Computed properties of SrIrGa3 (I4mm)

This crystal was built from SrNiGa3 (I4mm) by replacing Ni by Ir.

Our DFT code relaxed the cell in r2SCAN, with our DFT code's soft PAW datasets, plane waves to 500 eV, Gaussian smearing of 0.1 eV. A copy was also relaxed with the hybrid HSE06 (our DFT code).

Computing times, on virtual CPUs of a shared AMD EPYC server
Method | k-points | One run
r2SCAN (our DFT code) | 9×9×9 | 60 s on 1 CPU
SCAN (GPAW) | 9×9×9 | not given
HSE06 (our DFT code) | 7×7×7 | 67 s on 4 CPUs
One run is the wall time to compute the 5-atom cell from scratch, at fixed geometry with those k-points, plus any analysis of its bands, orbitals and charges, which differs between methods.

The plasma energy is the unscreened one, from the bands' slopes on the Fermi surface, which was sampled on a fine grid of its own, and not on the k-mesh. It is not the plasmon's energy, which is shifted by transitions between bands. Among metals that have been measured, Drude fits to optical data mostly come within 10% of such values for simple and noble metals. They are up to about 40% lower for transition metals and their compounds, and lower still for strongly correlated ones. The mean over directions is a root mean square. Spin-orbit coupling can matter with Ir: in tests on metals with 5d elements, it lowered the plasma energy by 5% typically and 17% at most. The resistivity is only the part that phonons cause in a perfect, ordered crystal, by the Boltzmann equation with harmonic phonons and no thermal expansion. In tests, half of 74 compounds measured 1.1 to 2 times r2SCAN's value, or 1.2 to 2.1 times PBEsol's, in part from their defects. A quarter measured more, carbides often several times as much, and a few about a third less than was computed. Spin-orbit coupling is left out, and can matter with Ir: in tests with Ta, W, Re, Ir and Pt, leaving it out put the resistivity 4 to 36% low. The mean over directions is the inverse of the mean conductivity, and is near a polycrystal's value. HSE06 tends to make a metal's bands too wide and its moments too large, so a GGA is often nearer to measurement.

The crystal is tetragonal (I4mm). Its primitive cell in POSCAR format:
SrIrGa3
1.0
0 -4.3983 0
-4.3983 0 0
2.1992 -2.1992 -5.2632
Ir Ga Sr
1 3 1
Direct
0.3677 0.6323 0.2646
0.5997 0.4003 0.8006
0.7556 0.7444 0.4888
0.2556 0.2444 0.4888
0.001 0.999 0.9979

Property | r2SCAN | HSE06
Formation energy (eV/atom) | −0.563 | −0.543
Volume per atom (Å³) | 20.36 | 20.60
Resistivity from phonons at 300 K (mean over directions), in μΩ cm | 25.9 | n/a
Drude plasma energy (mean over directions), in eV | 5.26 | n/a

It has no band gap in r2SCAN, and the states at the Fermi level are mainly Ga p and Ir d. It has none in HSE06 either.

At 0 K, r2SCAN finds no imaginary vibration in a supercell of 135 atoms.